Relaxed structures: LaHfCo10

One point defect at a time was put into LaHfCo10: Co vacancy (site 2 of 5); Co vacancy (site 3 of 5); La interstitial. The perfect cell has 24 atoms. Its lattice was held, and the atoms relaxed.

LaHfCo10 (Pmmm), spin-polarized, relaxed in r2SCAN:
{"group": "Pmmm", "cell": {"a": 3.95, "b": 4.822, "c": 8.638}, "sites": [["Co", "1d", 0.5, 0, 0.5], ["Co", "1f", 0.5, 0.5, 0], ["Co", "2q", 0, 0, 0.3506], ["Co", "2r", 0, 0.5, 0.1937], ["Co", "4v", 0.5, 0.2573, 0.2638], ["Hf", "1g", 0, 0.5, 0.5], ["La", "1a", 0, 0, 0]]}

LaHfCo10 (Pmmm), spin-polarized, relaxed in PBEsol:
{"group": "Pmmm", "cell": {"a": 3.918, "b": 4.788, "c": 8.354}, "sites": [["Co", "1d", 0.5, 0, 0.5], ["Co", "1f", 0.5, 0.5, 0], ["Co", "2q", 0, 0, 0.3442], ["Co", "2r", 0, 0.5, 0.1812], ["Co", "4v", 0.5, 0.2608, 0.2646], ["Hf", "1g", 0, 0.5, 0.5], ["La", "1a", 0, 0, 0]]}

A neutral Co vacancy (site 2 of 5) in LaHfCo10 (Pmmm), 24-atom cell, spin-polarized, relaxed in r2SCAN:
{"group": "Fmmm", "cell": {"a": 7.9, "b": 9.644, "c": 17.276}, "sites": [["Co", "4a", 0, 0, 0], ["Co", "8c", 0, 0.25, 0.25], ["Co", "16j", 0.25, 0.25, 0.1752], ["Co", "16m", 0, 0.1209, 0.3657], ["Co", "16m", 0, 0.1215, 0.1311], ["Co", "16n", 0.2496, 0, 0.3998], ["Hf", "8d", 0.25, 0, 0.25], ["La", "8e", 0.25, 0.25, 0]]}

A neutral Co vacancy (site 2 of 5) in LaHfCo10 (Pmmm), 24-atom cell, spin-polarized, relaxed in PBEsol:
{"group": "Fmmm", "cell": {"a": 7.836, "b": 9.576, "c": 16.709}, "sites": [["Co", "4a", 0, 0, 0], ["Co", "8c", 0, 0.25, 0.25], ["Co", "16j", 0.25, 0.25, 0.1717], ["Co", "16m", 0, 0.1183, 0.3656], ["Co", "16m", 0, 0.1207, 0.1309], ["Co", "16n", 0.2493, 0, 0.407], ["Hf", "8d", 0.25, 0, 0.25], ["La", "8e", 0.25, 0.25, 0]]}

A neutral Co vacancy (site 3 of 5) in LaHfCo10 (Pmmm), 24-atom cell, spin-polarized, relaxed in r2SCAN:
{"group": "Fmm2", "cell": {"a": 7.9, "b": 9.644, "c": 17.276}, "sites": [["Co", "4a", 0, 0, 0.1716], ["Co", "4a", 0, 0, 0.326], ["Co", "4a", 0, 0, 0.6742], ["Co", "8b", 0.25, 0.25, 0.0005], ["Co", "8c", 0, 0.2322, 0.4015], ["Co", "8c", 0, 0.2406, 0.0999], ["Co", "8d", 0.2426, 0, 0.7526], ["Co", "16e", 0.2447, 0.1301, 0.8669], ["Co", "16e", 0.2496, 0.1275, 0.632], ["Hf", "8c", 0, 0.2428, 0.7522], ["La", "4a", 0, 0, 0.5036], ["La", "4a", 0, 0, 0.9876]]}

A neutral Co vacancy (site 3 of 5) in LaHfCo10 (Pmmm), 24-atom cell, spin-polarized, relaxed in PBEsol:
{"group": "Fmm2", "cell": {"a": 7.836, "b": 9.576, "c": 16.709}, "sites": [["Co", "4a", 0, 0, 0.1816], ["Co", "4a", 0, 0, 0.3255], ["Co", "4a", 0, 0, 0.6626], ["Co", "8b", 0.25, 0.25, 0.0005], ["Co", "8c", 0, 0.2338, 0.4075], ["Co", "8c", 0, 0.2473, 0.5918], ["Co", "8d", 0.234, 0, 0.7524], ["Co", "16e", 0.2436, 0.1292, 0.8678], ["Co", "16e", 0.2449, 0.1292, 0.1328], ["Hf", "8c", 0, 0.239, 0.7518], ["La", "4a", 0, 0, 0.4996], ["La", "4a", 0, 0, 0.9928]]}

A neutral La interstitial in LaHfCo10 (Pmmm), 24-atom cell, spin-polarized, relaxed in r2SCAN:
25
Lattice="-3.95 4.822 0 -3.95 -4.822 0 3.95 0 8.6382" pbc="T T T"
Co -1.975 -2.393 0.016
Co -1.975 2.393 0.016
La -7.388 0 0.39
La -4.462 0 0.39
Co -3.95 -2.411 1.491
Co -3.95 2.411 1.491
Co -1.975 -1.185 2.227
Co -1.975 1.185 2.227
Co -1.975 -3.426 2.504
Co -1.975 3.426 2.504
Co -3.909 0 3.125
Co -0.041 0 3.125
Hf -3.95 -2.411 4.247
Hf -3.95 2.411 4.247
Co -5.925 0 4.291
Co -1.975 0 4.335
Co -3.921 0 5.695
Co -0.029 0 5.695
Co -1.975 -3.222 5.831
Co -1.975 3.222 5.831
Co -1.975 -1.16 6.445
Co -1.975 1.16 6.445
Co 0 -2.411 7.129
Co 0 2.411 7.129
La 1.975 0 7.74

A neutral La interstitial in LaHfCo10 (Pmmm), 24-atom cell, spin-polarized, relaxed in PBEsol:
25
Lattice="-3.9181 4.7882 0 -3.9181 -4.7882 0 3.9181 0 8.3543" pbc="T T T"
Co -1.959 -2.332 -0.001
Co -1.959 2.332 -0.001
La -7.335 0 0.351
La -4.42 0 0.351
Co -3.918 -2.394 1.455
Co -3.918 2.394 1.455
Co -1.959 -1.189 2.171
Co -1.959 1.189 2.171
Co -1.959 -3.442 2.349
Co -1.959 3.442 2.349
Co -3.901 0 2.989
Co -0.017 0 2.989
Hf -3.918 -2.394 4.11
Hf -3.918 2.394 4.11
Co -5.877 0 4.172
Co -1.959 0 4.209
Co -3.913 0 5.53
Co -0.005 0 5.53
Co -1.959 -3.202 5.706
Co -1.959 3.202 5.706
Co -1.959 -1.12 6.278
Co -1.959 1.12 6.278
Co 0 -2.394 6.856
Co 0 2.394 6.856
La 1.959 0 7.49
